Relaxed structures: HfSTe

In HfSTe, one Te atom in 9 was replaced by As, Sb or Bi. All runs used one cell of 27 atoms, in which the atoms and the lattice relaxed.

As substituting for Te in HfSTe (P3m1), 1 in 9, relaxed in PBE+D3(BJ) (GPAW):
{"group": "R3m", "cell": {"a": 11.162, "c": 18.72}, "sites": [["As", "3a", 0, 0, 0.2529], ["Hf", "9b", 0.2132, 0.1066, 0.3426], ["Hf", "9b", 0.2216, 0.1108, 0.0111], ["Hf", "9b", 0.2218, 0.4436, 0.3426], ["S", "9b", 0.1064, 0.5532, 0.0828], ["S", "9b", 0.1096, 0.5548, 0.7476], ["S", "9b", 0.1107, 0.2215, 0.7472], ["Te", "3a", 0, 0, 0.5732], ["Te", "3a", 0, 0, 0.9076], ["Te", "18c", 0.0021, 0.3343, 0.9074]]}

Sb substituting for Te in HfSTe (P3m1), 1 in 9, relaxed in PBE+D3(BJ) (GPAW):
{"group": "R3m", "cell": {"a": 11.151, "c": 18.811}, "sites": [["Hf", "9b", 0.11, 0.22, 0.6546], ["Hf", "9b", 0.1108, 0.2216, 0.9906], ["Hf", "9b", 0.1109, 0.2218, 0.3229], ["S", "9b", 0.2209, 0.4419, 0.2503], ["S", "9b", 0.2213, 0.1106, 0.919], ["S", "9b", 0.2217, 0.4434, 0.9188], ["Sb", "3a", 0, 0, 0.7623], ["Te", "3a", 0, 0, 0.0929], ["Te", "3a", 0, 0, 0.4251], ["Te", "18c", 0.0031, 0.336, 0.4252]]}

Bi substituting for Te in HfSTe (P3m1), 1 in 9, relaxed in PBE+D3(BJ) (GPAW):
{"group": "R3m", "cell": {"a": 11.129, "c": 18.926}, "sites": [["Bi", "3a", 0, 0, 0.7681], ["Hf", "9b", 0.1105, 0.5552, 0.3197], ["Hf", "9b", 0.1106, 0.2211, 0.3224], ["Hf", "9b", 0.1107, 0.2214, 0.9919], ["S", "9b", 0.22, 0.11, 0.9191], ["S", "9b", 0.2212, 0.4423, 0.9186], ["S", "9b", 0.2213, 0.4425, 0.25], ["Te", "3a", 0, 0, 0.0933], ["Te", "3a", 0, 0, 0.4242], ["Te", "18c", 0.0044, 0.3368, 0.4248]]}
